Relaxed structures: Au4In3SnSb4

In Au4In3SnSb4, one In atom in 9 (next to 4 Au, 3 Sb and 3 Sn) was replaced by Ga, Ge or Ag. All runs used one cell of 36 atoms, in which the atoms and the lattice relaxed.

Au4In3SnSb4 (Cm), relaxed in r2SCAN:
{"group": "Cm", "cell": {"a": 8.077, "b": 4.677, "c": 16.297, "beta": 99.28}, "sites": [["Au", "2a", 0.0053, 0.5, 0.5133], ["Au", "2a", 0.2435, 0.5, 0.2337], ["Au", "2a", 0.2538, 0, 0.7577], ["Au", "2a", 0.4972, 0.5, 0.995], ["In", "2a", 0.0664, 0.5, 0.6945], ["In", "2a", 0.1827, 0.5, 0.0525], ["In", "2a", 0.3119, 0, 0.9366], ["Sb", "2a", 0.0569, 0, 0.1727], ["Sb", "2a", 0.1929, 0, 0.5769], ["Sb", "2a", 0.3099, 0.5, 0.4282], ["Sb", "2a", 0.4394, 0, 0.3207], ["Sn", "2a", 0.4399, 0.5, 0.8184]]}

Au4In3SnSb4 (Cm), relaxed in PBEsol:
{"group": "Cm", "cell": {"a": 8.062, "b": 4.643, "c": 16.068, "beta": 99.7}, "sites": [["Au", "2a", 0.0016, 0.5, 0.5059], ["Au", "2a", 0.2477, 0.5, 0.2416], ["Au", "2a", 0.2525, 0, 0.7571], ["Au", "2a", 0.4982, 0.5, 0.9953], ["In", "2a", 0.0637, 0.5, 0.6924], ["In", "2a", 0.1851, 0.5, 0.0547], ["In", "2a", 0.3121, 0, 0.9376], ["Sb", "2a", 0.0586, 0, 0.1754], ["Sb", "2a", 0.1913, 0, 0.574], ["Sb", "2a", 0.3106, 0.5, 0.4329], ["Sb", "2a", 0.439, 0, 0.3157], ["Sn", "2a", 0.4395, 0.5, 0.8174]]}

Ga substituting for In (next to 4 Au, 3 Sb and 3 Sn) in Au4In3SnSb4 (Cm), 1 in 9, relaxed in r2SCAN:
36
Lattice="-0.0113 -8.0687 0.0084 -6.9821 -4.0441 -0.0084 2.2941 -1.3245 -16.0892" pbc="T T T"
Au -2.371 -9.398 -15.993
Au -4.681 -5.382 -15.996
Au -0.022 -5.361 -15.988
In -4.695 -8.056 -15.033
In -0.039 -8.061 -15.035
In -2.351 -4.017 -15.043
Sn -2.392 -9.386 -13.14
Sn -4.658 -5.358 -13.146
Sn -0.031 -5.393 -13.137
Au -0.043 -8.129 -12.152
Au -2.295 -3.98 -12.161
Au -4.757 -8.02 -12.148
Ga -0.034 -2.672 -11.351
In -4.697 -10.747 -11.152
In -2.366 -6.709 -11.152
Sb -4.66 -8.077 -9.286
Sb -0.033 -8.036 -9.288
Sb -2.37 -4.035 -9.297
Au -0.025 -2.677 -8.689
Au -4.689 -10.755 -8.219
Au -2.355 -6.712 -8.219
Sb -2.297 -9.441 -6.876
Sb -4.731 -5.408 -6.896
Sb -0.025 -5.305 -6.888
Sb -0.013 -2.684 -5.271
Sb -4.667 -10.763 -5.136
Sb -2.337 -6.728 -5.136
Au -2.399 -9.382 -3.707
Au -0.01 -5.451 -3.727
Au -4.597 -5.348 -3.735
Sb -0.009 -8.122 -2.752
Sb -4.717 -8.044 -2.765
Sb -2.284 -4.012 -2.761
In -2.344 -9.414 -0.818
In -4.636 -5.382 -0.832
In 0.001 -5.401 -0.824

Ga substituting for In (next to 4 Au, 3 Sb and 3 Sn) in Au4In3SnSb4 (Cm), 1 in 9, relaxed in PBEsol:
36
Lattice="0.0089 -8.0207 -0.0011 -6.9506 -4.0026 0.0011 2.3229 -1.3411 -15.8307" pbc="T T T"
Au -2.311 -9.353 -15.742
Au 0.012 -5.353 -15.74
Au -4.623 -5.345 -15.739
In -4.63 -8.014 -14.812
In 0.014 -8.033 -14.815
In -2.301 -4.006 -14.813
Sn -2.329 -9.343 -12.916
Sn 0.007 -5.372 -12.914
Sn -4.609 -5.331 -12.913
Au 0.011 -8.103 -11.954
Au -4.692 -7.978 -11.951
Au -2.242 -3.969 -11.953
In -4.62 -10.693 -10.964
In -2.305 -6.684 -10.964
Ga 0.009 -2.677 -11.031
Sb -4.636 -8.011 -9.102
Sb 0.01 -8.034 -9.105
Sb -2.302 -4.002 -9.104
Au 0.006 -2.676 -8.167
Au -4.621 -10.691 -8.016
Au -2.307 -6.683 -8.016
Sb -2.288 -9.366 -6.864
Sb -4.646 -5.354 -6.867
Sb 0.008 -5.328 -6.868
Sb -4.624 -10.687 -5.002
Sb -2.312 -6.683 -5.002
Sb -0.001 -2.671 -5.042
Au -2.317 -9.35 -3.811
Au 0.004 -5.354 -3.822
Au -4.626 -5.337 -3.821
Sb -4.641 -8.008 -2.767
Sb 0.011 -8.03 -2.768
Sb -2.305 -4.005 -2.766
In -2.313 -9.352 -0.854
In -4.63 -5.339 -0.856
In 0.004 -5.35 -0.858

Ge substituting for In (next to 4 Au, 3 Sb and 3 Sn) in Au4In3SnSb4 (Cm), 1 in 9, relaxed in r2SCAN:
36
Lattice="0.005 -8.0623 -0.003 -6.9846 -4.0268 0.003 2.339 -1.3504 -16.0986" pbc="T T T"
Au -2.319 -9.407 -16.006
Au -4.647 -5.388 -16
Au 0.021 -5.373 -16.003
In 0.015 -8.072 -15.056
In -2.313 -4.033 -15.053
In -4.645 -8.064 -15.044
Sn -2.335 -9.398 -13.158
Sn -4.625 -5.368 -13.152
Sn 0.014 -5.403 -13.155
Au 0.016 -8.115 -12.18
Au -4.681 -8.043 -12.168
Au -2.276 -4.013 -12.177
Ge 0.011 -2.693 -11.29
In -4.639 -10.754 -11.155
In -2.312 -6.724 -11.155
Sb -4.624 -8.076 -9.284
Sb 0.013 -8.034 -9.291
Sb -2.347 -4.05 -9.288
Au 0.005 -2.689 -8.575
Au -4.643 -10.747 -8.199
Au -2.32 -6.724 -8.199
Sb -2.266 -9.437 -6.92
Sb -4.708 -5.405 -6.912
Sb 0.005 -5.312 -6.915
Sb 0.006 -2.69 -5.267
Sb -4.654 -10.75 -5.122
Sb -2.323 -6.713 -5.122
Au -2.379 -9.372 -3.767
Au 0 -5.435 -3.741
Au -4.604 -5.339 -3.738
Sb -0.001 -8.113 -2.773
Sb -4.698 -8.034 -2.771
Sb -2.285 -3.999 -2.77
In -2.336 -9.397 -0.849
In -4.643 -5.364 -0.829
In 0.002 -5.389 -0.832

Ge substituting for In (next to 4 Au, 3 Sb and 3 Sn) in Au4In3SnSb4 (Cm), 1 in 9, relaxed in PBEsol:
36
Lattice="0.0082 -8.0351 -0.0044 -6.9626 -4.0105 0.0044 2.3377 -1.3497 -15.8025" pbc="T T T"
Au -2.301 -9.379 -15.716
Au -4.619 -5.362 -15.71
Au 0.024 -5.369 -15.715
In -4.622 -8.039 -14.787
In 0.026 -8.05 -14.796
In -2.297 -4.023 -14.792
Sn -2.316 -9.37 -12.893
Sn -4.615 -5.351 -12.888
Sn 0.016 -5.378 -12.893
Au 0.023 -8.092 -11.941
Au -4.672 -8.01 -11.931
Au -2.262 -3.999 -11.936
Ge 0.014 -2.685 -10.981
In -4.617 -10.716 -10.943
In -2.301 -6.704 -10.943
Sb -4.632 -8.033 -9.073
Sb 0.018 -8.045 -9.079
Sb -2.305 -4.019 -9.075
Au 0.011 -2.683 -8.122
Au -4.622 -10.714 -7.991
Au -2.306 -6.701 -7.991
Sb -2.286 -9.388 -6.867
Sb -4.65 -5.368 -6.863
Sb 0.014 -5.34 -6.867
Sb -4.637 -10.711 -4.985
Sb -2.315 -6.69 -4.985
Sb 0.004 -2.679 -5.029
Au -2.322 -9.367 -3.83
Au 0.003 -5.361 -3.82
Au -4.636 -5.347 -3.816
Sb -4.644 -8.026 -2.77
Sb 0.004 -8.044 -2.772
Sb -2.313 -4.007 -2.768
In -2.315 -9.371 -0.863
In 0.005 -5.359 -0.86
In -4.637 -5.35 -0.855

Ag substituting for In (next to 4 Au, 3 Sb and 3 Sn) in Au4In3SnSb4 (Cm), 1 in 9, relaxed in r2SCAN:
36
Lattice="-0.0015 -8.0531 0.0013 -6.9735 -4.0279 -0.0013 2.3198 -1.3394 -16.0674" pbc="T T T"
Au -2.305 -9.408 -15.953
Au -4.669 -5.368 -15.956
Au -0.012 -5.353 -15.954
In -4.625 -8.069 -15.033
In -0.005 -8.017 -15.019
In -2.358 -4.042 -15.02
Sn -2.234 -9.449 -13.093
Sn -4.741 -5.416 -13.097
Sn -0.007 -5.266 -13.095
Au -4.603 -8.081 -12.198
Au -0.003 -7.995 -12.177
Au -2.376 -4.054 -12.178
In -4.653 -10.734 -11.208
In -2.331 -6.712 -11.208
Ag 0 -2.685 -11.056
Sb 0.002 -8.153 -9.324
Sb -4.742 -8.001 -9.336
Sb -2.237 -3.98 -9.325
Au -4.646 -10.738 -8.379
Au -2.324 -6.715 -8.379
Au -0.002 -2.683 -8.048
Sb -2.381 -9.364 -6.947
Sb -0.001 -5.425 -6.921
Sb -4.601 -5.342 -6.922
Sb -4.657 -10.739 -5.205
Sb -2.328 -6.705 -5.205
Sb -0.002 -2.684 -5.055
Au -2.292 -9.415 -3.772
Au -4.697 -5.392 -3.741
Au -0.005 -5.316 -3.74
Sb -4.606 -8.079 -2.764
Sb -0.011 -8.005 -2.763
Sb -2.371 -4.043 -2.764
In -2.315 -9.402 -0.836
In -4.659 -5.376 -0.823
In 0 -5.357 -0.822

Ag substituting for In (next to 4 Au, 3 Sb and 3 Sn) in Au4In3SnSb4 (Cm), 1 in 9, relaxed in PBEsol:
36
Lattice="-0.0001 -8.0196 0.0013 -6.9451 -4.0098 -0.0013 2.3109 -1.3342 -15.8035" pbc="T T T"
Au -2.301 -9.365 -15.696
Au -0.01 -5.325 -15.694
Au 2.292 -1.338 -15.694
In -4.605 -8.034 -14.795
In -0.006 -7.982 -14.789
In -2.351 -4.023 -14.79
Sn -2.219 -9.412 -12.856
Sn -4.725 -5.398 -12.857
Sn -0.002 -5.238 -12.856
Au -4.575 -8.051 -11.976
Au 0 -7.957 -11.966
Au -2.369 -4.041 -11.968
In -4.63 -10.692 -10.97
In -2.316 -6.684 -10.97
Ag 0.003 -2.675 -10.897
Sb 0.001 -8.122 -9.135
Sb -4.719 -7.968 -9.142
Sb -2.226 -3.96 -9.136
Au -4.629 -10.694 -8.105
Au -2.314 -6.683 -8.105
Au 0 -2.673 -7.9
Sb -2.351 -9.335 -6.879
Sb -0.001 -5.382 -6.869
Sb -4.6 -5.327 -6.871
Sb -4.635 -10.693 -5.028
Sb -2.317 -6.679 -5.028
Sb -0.003 -2.672 -4.965
Au -2.312 -9.358 -3.816
Au -4.644 -5.35 -3.803
Au -0.004 -5.333 -3.802
Sb -4.614 -8.029 -2.76
Sb -0.008 -8.001 -2.758
Sb -2.335 -4.012 -2.759
In -2.314 -9.357 -0.85
In -4.637 -5.347 -0.842
In -0.003 -5.341 -0.841
